Relaxed structures: Ag4Cu3Al

In Ag4Cu3Al, one Ag atom in 16 (site 1 of 4) was replaced by Pd, In or Au. All runs used one cell of 32 atoms, in which the atoms and the lattice relaxed.

Pd substituting for Ag (site 1 of 4) in Ag4Cu3Al (R3m), 1 in 16, relaxed in r2SCAN:
{"group": "R3m", "cell": {"a": 5.6, "c": 52.604}, "sites": [["Ag", "3a", 0, 0, 0.3739], ["Ag", "3a", 0, 0, 0.5021], ["Ag", "3a", 0, 0, 0.7528], ["Ag", "9b", 0.0001, 0.5, 0.7534], ["Ag", "9b", 0.0002, 0.5001, 0.9941], ["Ag", "9b", 0.1667, 0.3334, 0.8357], ["Ag", "9b", 0.1673, 0.3345, 0.7066], ["Al", "3a", 0, 0, 0.8793], ["Al", "9b", 0.0006, 0.5003, 0.8793], ["Cu", "3a", 0, 0, 0.1276], ["Cu", "3a", 0, 0, 0.2506], ["Cu", "3a", 0, 0, 0.6196], ["Cu", "9b", 0.0008, 0.5004, 0.25], ["Cu", "9b", 0.0091, 0.5045, 0.6201], ["Cu", "9b", 0.1682, 0.3364, 0.4609], ["Pd", "3a", 0, 0, 0.994]]}

Pd substituting for Ag (site 1 of 4) in Ag4Cu3Al (R3m), 1 in 16, relaxed in PBEsol:
{"group": "R3m", "cell": {"a": 5.564, "c": 52.083}, "sites": [["Ag", "3a", 0, 0, 0.3739], ["Ag", "3a", 0, 0, 0.5019], ["Ag", "3a", 0, 0, 0.7526], ["Ag", "9b", 0.0001, 0.5, 0.7531], ["Ag", "9b", 0.0002, 0.5001, 0.9945], ["Ag", "9b", 0.1667, 0.3334, 0.8355], ["Ag", "9b", 0.1672, 0.3345, 0.7067], ["Al", "3a", 0, 0, 0.8791], ["Al", "9b", 0.0004, 0.5002, 0.879], ["Cu", "3a", 0, 0, 0.1273], ["Cu", "3a", 0, 0, 0.2507], ["Cu", "3a", 0, 0, 0.6201], ["Cu", "9b", 0.0007, 0.5003, 0.2501], ["Cu", "9b", 0.0076, 0.5038, 0.6205], ["Cu", "9b", 0.168, 0.336, 0.4606], ["Pd", "3a", 0, 0, 0.9944]]}

In substituting for Ag (site 1 of 4) in Ag4Cu3Al (R3m), 1 in 16, relaxed in r2SCAN:
{"group": "R3m", "cell": {"a": 5.622, "c": 52.978}, "sites": [["Ag", "3a", 0, 0, 0.2457], ["Ag", "3a", 0, 0, 0.4975], ["Ag", "3a", 0, 0, 0.6255], ["Ag", "9b", 0.0001, 0.5001, 0.0057], ["Ag", "9b", 0.1667, 0.3334, 0.8312], ["Ag", "9b", 0.1668, 0.3336, 0.5794], ["Ag", "9b", 0.1672, 0.3345, 0.9587], ["Al", "3a", 0, 0, 0.1213], ["Al", "9b", 0.0001, 0.5001, 0.1212], ["Cu", "3a", 0, 0, 0.3811], ["Cu", "3a", 0, 0, 0.7509], ["Cu", "3a", 0, 0, 0.8721], ["Cu", "9b", 0.0013, 0.5007, 0.7506], ["Cu", "9b", 0.007, 0.5035, 0.3811], ["Cu", "9b", 0.1682, 0.3365, 0.2054], ["In", "3a", 0, 0, 0.006]]}

In substituting for Ag (site 1 of 4) in Ag4Cu3Al (R3m), 1 in 16, relaxed in PBEsol:
{"group": "R3m", "cell": {"a": 5.587, "c": 52.429}, "sites": [["Ag", "3a", 0, 0, 0.3745], ["Ag", "3a", 0, 0, 0.5023], ["Ag", "3a", 0, 0, 0.754], ["Ag", "9b", 0.0001, 0.5001, 0.502], ["Ag", "9b", 0.0002, 0.5001, 0.7536], ["Ag", "9b", 0.0013, 0.5006, 0.3747], ["Ag", "9b", 0.1668, 0.3335, 0.328], ["Al", "3a", 0, 0, 0.8785], ["Al", "9b", 0.1668, 0.3336, 0.2119], ["Cu", "3a", 0, 0, 0.1276], ["Cu", "3a", 0, 0, 0.2491], ["Cu", "3a", 0, 0, 0.6194], ["Cu", "9b", 0.003, 0.5015, 0.1276], ["Cu", "9b", 0.1673, 0.3346, 0.5829], ["Cu", "9b", 0.1704, 0.3409, 0.9526], ["In", "3a", 0, 0, 0.9945]]}

Au substituting for Ag (site 1 of 4) in Ag4Cu3Al (R3m), 1 in 16, relaxed in r2SCAN:
{"group": "R3m", "cell": {"a": 5.618, "c": 52.652}, "sites": [["Ag", "3a", 0, 0, 0.3743], ["Ag", "3a", 0, 0, 0.5022], ["Ag", "3a", 0, 0, 0.7532], ["Ag", "9b", 0.0002, 0.5001, 0.7535], ["Ag", "9b", 0.1667, 0.3334, 0.8357], ["Ag", "9b", 0.1667, 0.3334, 0.3277], ["Ag", "9b", 0.1668, 0.3337, 0.7071], ["Al", "3a", 0, 0, 0.8791], ["Al", "9b", 0.1667, 0.3334, 0.2124], ["Au", "3a", 0, 0, 0.9934], ["Cu", "3a", 0, 0, 0.1277], ["Cu", "3a", 0, 0, 0.25], ["Cu", "3a", 0, 0, 0.6194], ["Cu", "9b", 0.167, 0.3341, 0.5832], ["Cu", "9b", 0.1672, 0.3343, 0.953], ["Cu", "9b", 0.1674, 0.3349, 0.461]]}

Au substituting for Ag (site 1 of 4) in Ag4Cu3Al (R3m), 1 in 16, relaxed in PBEsol:
{"group": "R3m", "cell": {"a": 5.58, "c": 52.12}, "sites": [["Ag", "3a", 0, 0, 0.3742], ["Ag", "3a", 0, 0, 0.502], ["Ag", "3a", 0, 0, 0.7529], ["Ag", "9b", 0.0001, 0.5001, 0.7532], ["Ag", "9b", 0.1667, 0.3334, 0.328], ["Ag", "9b", 0.1667, 0.3334, 0.8355], ["Ag", "9b", 0.1668, 0.3336, 0.7072], ["Al", "3a", 0, 0, 0.8789], ["Al", "9b", 0.1667, 0.3333, 0.2122], ["Au", "3a", 0, 0, 0.994], ["Cu", "3a", 0, 0, 0.1274], ["Cu", "3a", 0, 0, 0.2501], ["Cu", "3a", 0, 0, 0.6199], ["Cu", "9b", 0.1669, 0.3337, 0.9534], ["Cu", "9b", 0.1669, 0.3337, 0.5833], ["Cu", "9b", 0.1674, 0.3347, 0.4607]]}
